Relaxed structures: Cd4Hg2STe5

One point defect at a time was put into Cd4Hg2STe5: Cd vacancy (site 4 of 4); Hg-on-Te antisite (site 4 of 5). The perfect cell has 36 atoms. Its lattice was held, and the atoms relaxed.

A neutral Cd vacancy (site 4 of 4) in Cd4Hg2STe5 (P3m1), 36-atom cell, spin-polarized, relaxed in PBE (GPAW):
35
Lattice="0 6.9077 3.9882 0 -6.9077 3.9882 22.5252 0 0" pbc="T T T"
Cd 3.74 -2.295 1.333
Cd 7.63 0 2.645
Te 10.468 0.008 2.622
Te 21.302 -0.006 2.667
Te 21.293 4.591 2.666
Hg 18.378 0.559 2.926
Hg 18.357 4.018 2.933
Te 14.327 2.309 3.695
Cd 11.562 -2.278 3.95
Hg 22.407 2.295 3.943
Te 2.705 -2.303 3.989
Hg 22.336 -2.317 3.998
Te 2.746 2.301 3.983
Cd 11.538 2.312 3.964
Te 2.704 6.904 3.988
Hg 22.333 6.897 3.992
Te 14.364 -6.751 4.052
Te 14.361 -2.449 4.053
S 17.662 -4.616 5.226
Cd 3.748 -4.607 5.299
Te 6.604 -4.599 5.3
Cd 3.74 -0.01 5.322
Te 6.593 0.008 5.304
Cd 15.157 0.047 5.269
S 17.764 0.064 5.317
S 17.764 4.535 5.319
Te 6.593 4.609 5.304
Cd 15.155 4.569 5.271
Cd 7.629 -2.291 6.633
Te 10.467 -2.294 6.611
Cd 7.643 2.309 6.627
Te 10.482 2.311 6.623
Hg 18.396 2.297 6.581
Te 21.347 2.294 6.626
Cd 11.563 -0.007 7.938

A neutral Hg-on-Te antisite (site 4 of 5) in Cd4Hg2STe5 (P3m1), 36-atom cell, relaxed in PBE (GPAW):
{"group": "P31m", "cell": {"a": 7.976, "c": 22.525}, "sites": [["Cd", "1a", 0, 0, 0.498], ["Cd", "2b", "1/3", "2/3", 0.5068], ["Cd", "3c", 0, 0.3336, 0.1649], ["Cd", "3c", 0, 0.3409, 0.6809], ["Cd", "3c", 0, 0.6655, 0.3347], ["Hg", "1a", 0, 0, 0.6289], ["Hg", "1a", 0, 0, 0.995], ["Hg", "2b", "1/3", "2/3", 0.9942], ["Hg", "3c", 0, 0.6657, 0.8224], ["S", "3c", 0, 0.3308, 0.7921], ["Te", "1a", 0, 0, 0.1225], ["Te", "2b", "1/3", "2/3", 0.1218], ["Te", "2b", "1/3", "2/3", 0.6324], ["Te", "3c", 0, 0.3324, 0.2919], ["Te", "3c", 0, 0.6628, 0.4618], ["Te", "3c", 0, 0.6669, 0.9499]]}
